Relaxed structures: ZrO2

In ZrO2, every Zr atom was replaced by Ti, Sn or Hf. Each began in the structure of ZrO2, and the atoms and the lattice relaxed within its symmetry.

TiO2 (P42/nmc), held on the lattice of ZrO2, relaxed in PBE (VASP):
{"group": "P4_2/nmc", "origin": 2, "cell": {"a": 3.623, "c": 5.28}, "sites": [["O", "4d", 0.25, 0.25, 0.1069], ["Ti", "2b", 0.25, 0.75, 0.75]]}
